Relaxed structures: La2AuGa7

In La2AuGa7, one Au atom in 4 was replaced by Cu or Ag. All runs used one cell of 40 atoms, in which the atoms and the lattice relaxed.

La2AuGa7 (P-4m2), relaxed in r2SCAN:
{"group": "P-4m2", "cell": {"a": 4.412, "c": 10.453}, "sites": [["Au", "1a", 0, 0, 0], ["Ga", "1b", 0.5, 0.5, 0], ["Ga", "1c", 0.5, 0.5, 0.5], ["Ga", "1d", 0, 0, 0.5], ["Ga", "2g", 0, 0.5, 0.1323], ["Ga", "2g", 0, 0.5, 0.3689], ["La", "2g", 0, 0.5, 0.7507]]}

La2AuGa7 (P-4m2), relaxed in r2SCAN+SOC:
{"group": "P-4m2", "cell": {"a": 4.411, "c": 10.439}, "sites": [["Au", "1a", 0, 0, 0], ["Ga", "1b", 0.5, 0.5, 0], ["Ga", "1c", 0.5, 0.5, 0.5], ["Ga", "1d", 0, 0, 0.5], ["Ga", "2g", 0, 0.5, 0.1318], ["Ga", "2g", 0, 0.5, 0.3687], ["La", "2g", 0, 0.5, 0.7515]]}

La2AuGa7 (P-4m2), relaxed in HISS:
{"group": "P-4m2", "cell": {"a": 4.383, "c": 10.519}, "sites": [["Au", "1a", 0, 0, 0], ["Ga", "1b", 0.5, 0.5, 0], ["Ga", "1c", 0.5, 0.5, 0.5], ["Ga", "1d", 0, 0, 0.5], ["Ga", "2g", 0, 0.5, 0.133], ["Ga", "2g", 0, 0.5, 0.3674], ["La", "2g", 0, 0.5, 0.7513]]}

La2AuGa7 (P-4m2), relaxed in HSE06:
{"group": "P-4m2", "cell": {"a": 4.402, "c": 10.559}, "sites": [["Au", "1a", 0, 0, 0], ["Ga", "1b", 0.5, 0.5, 0], ["Ga", "1c", 0.5, 0.5, 0.5], ["Ga", "1d", 0, 0, 0.5], ["Ga", "2g", 0, 0.5, 0.1327], ["Ga", "2g", 0, 0.5, 0.3672], ["La", "2g", 0, 0.5, 0.7513]]}

Cu substituting for Au in La2AuGa7 (P-4m2), 1 in 4, relaxed in r2SCAN:
{"group": "I-4m2", "cell": {"a": 8.789, "c": 20.884}, "sites": [["Au", "2b", 0, 0, 0.5], ["Au", "4f", 0, 0.5, 0.0024], ["Cu", "2a", 0, 0, 0], ["Ga", "2c", 0, 0.5, 0.25], ["Ga", "2d", 0, 0.5, 0.75], ["Ga", "4e", 0, 0, 0.2501], ["Ga", "8g", 0.2478, 0.2478, 0], ["Ga", "8h", 0.2499, 0.2501, 0.25], ["Ga", "8i", 0, 0.24, 0.0649], ["Ga", "8i", 0, 0.25, 0.6839], ["Ga", "8i", 0, 0.2503, 0.1837], ["Ga", "8i", 0, 0.2511, 0.5655], ["La", "8i", 0, 0.2498, 0.876], ["La", "8i", 0, 0.2507, 0.3757]]}

Cu substituting for Au in La2AuGa7 (P-4m2), 1 in 4, relaxed in PBEsol:
{"group": "I-4m2", "cell": {"a": 8.699, "c": 20.775}, "sites": [["Au", "2b", 0, 0, 0.5], ["Au", "4f", 0, 0.5, 0.0024], ["Cu", "2a", 0, 0, 0], ["Ga", "2c", 0, 0.5, 0.25], ["Ga", "2d", 0, 0.5, 0.75], ["Ga", "4e", 0, 0, 0.2498], ["Ga", "8g", 0.2485, 0.2485, 0], ["Ga", "8h", 0.2497, 0.2503, 0.25], ["Ga", "8i", 0, 0.2394, 0.0647], ["Ga", "8i", 0, 0.2498, 0.6836], ["Ga", "8i", 0, 0.2506, 0.183], ["Ga", "8i", 0, 0.2513, 0.5658], ["La", "8i", 0, 0.2498, 0.8759], ["La", "8i", 0, 0.2507, 0.3754]]}

Cu substituting for Au in La2AuGa7 (P-4m2), 1 in 4, relaxed in r2SCAN+SOC:
{"group": "I-4m2", "cell": {"a": 8.787, "c": 20.868}, "sites": [["Au", "2b", 0, 0, 0.5], ["Au", "4f", 0, 0.5, 0.0022], ["Cu", "2a", 0, 0, 0], ["Ga", "2c", 0, 0.5, 0.25], ["Ga", "2d", 0, 0.5, 0.75], ["Ga", "4e", 0, 0, 0.2501], ["Ga", "8g", 0.2477, 0.2477, 0], ["Ga", "8h", 0.2499, 0.2501, 0.25], ["Ga", "8i", 0, 0.2404, 0.0648], ["Ga", "8i", 0, 0.2499, 0.6838], ["Ga", "8i", 0, 0.2503, 0.1837], ["Ga", "8i", 0, 0.251, 0.5653], ["La", "8i", 0, 0.2498, 0.8762], ["La", "8i", 0, 0.2507, 0.376]]}

Cu substituting for Au in La2AuGa7 (P-4m2), 1 in 4, relaxed in HISS:
{"group": "I-4m2", "cell": {"a": 8.734, "c": 21.03}, "sites": [["Au", "2b", 0, 0, 0.5], ["Au", "4f", 0, 0.5, 0.0019], ["Cu", "2a", 0, 0, 0], ["Ga", "2c", 0, 0.5, 0.25], ["Ga", "2d", 0, 0.5, 0.75], ["Ga", "4e", 0, 0, 0.2499], ["Ga", "8g", 0.248, 0.248, 0], ["Ga", "8h", 0.2498, 0.2502, 0.25], ["Ga", "8i", 0, 0.2417, 0.0654], ["Ga", "8i", 0, 0.2498, 0.6833], ["Ga", "8i", 0, 0.2504, 0.183], ["Ga", "8i", 0, 0.2509, 0.566], ["La", "8i", 0, 0.2498, 0.8762], ["La", "8i", 0, 0.2507, 0.3757]]}

Cu substituting for Au in La2AuGa7 (P-4m2), 1 in 4, relaxed in HSE06:
{"group": "I-4m2", "cell": {"a": 8.772, "c": 21.11}, "sites": [["Au", "2b", 0, 0, 0.5], ["Au", "4f", 0, 0.5, 0.0021], ["Cu", "2a", 0, 0, 0], ["Ga", "2c", 0, 0.5, 0.25], ["Ga", "2d", 0, 0.5, 0.75], ["Ga", "4e", 0, 0, 0.25], ["Ga", "8g", 0.248, 0.248, 0], ["Ga", "8h", 0.2498, 0.2502, 0.25], ["Ga", "8i", 0, 0.2412, 0.0653], ["Ga", "8i", 0, 0.2498, 0.6831], ["Ga", "8i", 0, 0.2505, 0.1829], ["Ga", "8i", 0, 0.2511, 0.5658], ["La", "8i", 0, 0.25, 0.8762], ["La", "8i", 0, 0.2506, 0.3758]]}

Ag substituting for Au in La2AuGa7 (P-4m2), 1 in 4, relaxed in r2SCAN:
{"group": "I-4m2", "cell": {"a": 8.82, "c": 20.936}, "sites": [["Ag", "2a", 0, 0, 0], ["Au", "2b", 0, 0, 0.5], ["Au", "4f", 0, 0.5, 0.0005], ["Ga", "2c", 0, 0.5, 0.25], ["Ga", "2d", 0, 0.5, 0.75], ["Ga", "4e", 0, 0, 0.2503], ["Ga", "8g", 0.2475, 0.2475, 0], ["Ga", "8h", 0.2498, 0.2502, 0.75], ["Ga", "8i", 0, 0.2498, 0.6841], ["Ga", "8i", 0, 0.2502, 0.0671], ["Ga", "8i", 0, 0.2503, 0.1848], ["Ga", "8i", 0, 0.2503, 0.5656], ["La", "8i", 0, 0.25, 0.3754], ["La", "8i", 0, 0.2509, 0.8747]]}

Ag substituting for Au in La2AuGa7 (P-4m2), 1 in 4, relaxed in PBEsol:
{"group": "I-4m2", "cell": {"a": 8.727, "c": 20.83}, "sites": [["Ag", "2a", 0, 0, 0], ["Au", "2b", 0, 0, 0.5], ["Au", "4f", 0, 0.5, 0.0006], ["Ga", "2c", 0, 0.5, 0.25], ["Ga", "2d", 0, 0.5, 0.75], ["Ga", "4e", 0, 0, 0.2502], ["Ga", "8g", 0.2479, 0.2479, 0], ["Ga", "8h", 0.2498, 0.2502, 0.75], ["Ga", "8i", 0, 0.2497, 0.067], ["Ga", "8i", 0, 0.2498, 0.6836], ["Ga", "8i", 0, 0.2502, 0.1843], ["Ga", "8i", 0, 0.2503, 0.5658], ["La", "8i", 0, 0.25, 0.3751], ["La", "8i", 0, 0.2508, 0.8746]]}

Ag substituting for Au in La2AuGa7 (P-4m2), 1 in 4, relaxed in r2SCAN+SOC:
{"group": "I-4m2", "cell": {"a": 8.818, "c": 20.916}, "sites": [["Ag", "2a", 0, 0, 0], ["Au", "2b", 0, 0, 0.5], ["Au", "4f", 0, 0.5, 0.0005], ["Ga", "2c", 0, 0.5, 0.25], ["Ga", "2d", 0, 0.5, 0.75], ["Ga", "4e", 0, 0, 0.2502], ["Ga", "8g", 0.2473, 0.2473, 0], ["Ga", "8h", 0.2498, 0.2502, 0.75], ["Ga", "8i", 0, 0.2498, 0.6839], ["Ga", "8i", 0, 0.2503, 0.1848], ["Ga", "8i", 0, 0.2503, 0.5653], ["Ga", "8i", 0, 0.2505, 0.067], ["La", "8i", 0, 0.2499, 0.3757], ["La", "8i", 0, 0.251, 0.8749]]}

Ag substituting for Au in La2AuGa7 (P-4m2), 1 in 4, relaxed in HISS:
{"group": "I-4m2", "cell": {"a": 8.766, "c": 21.065}, "sites": [["Ag", "2a", 0, 0, 0], ["Au", "2b", 0, 0, 0.5], ["Au", "4f", 0, 0.5, 0.0002], ["Ga", "2c", 0, 0.5, 0.25], ["Ga", "2d", 0, 0.5, 0.75], ["Ga", "4e", 0, 0, 0.2501], ["Ga", "8g", 0.248, 0.248, 0], ["Ga", "8h", 0.25, 0.25, 0.75], ["Ga", "8i", 0, 0.2497, 0.6835], ["Ga", "8i", 0, 0.2501, 0.5661], ["Ga", "8i", 0, 0.2504, 0.184], ["Ga", "8i", 0, 0.2507, 0.0673], ["La", "8i", 0, 0.25, 0.3756], ["La", "8i", 0, 0.2508, 0.875]]}

Ag substituting for Au in La2AuGa7 (P-4m2), 1 in 4, relaxed in HSE06:
{"group": "I-4m2", "cell": {"a": 8.803, "c": 21.145}, "sites": [["Ag", "2a", 0, 0, 0], ["Au", "2b", 0, 0, 0.5], ["Au", "4f", 0, 0.5, 0.0003], ["Ga", "2c", 0, 0.5, 0.25], ["Ga", "2d", 0, 0.5, 0.75], ["Ga", "4e", 0, 0, 0.2501], ["Ga", "8g", 0.2479, 0.2479, 0], ["Ga", "8h", 0.2499, 0.2501, 0.75], ["Ga", "8i", 0, 0.2497, 0.6833], ["Ga", "8i", 0, 0.2502, 0.5659], ["Ga", "8i", 0, 0.2503, 0.1839], ["Ga", "8i", 0, 0.2506, 0.0671], ["La", "8i", 0, 0.25, 0.3756], ["La", "8i", 0, 0.2509, 0.875]]}
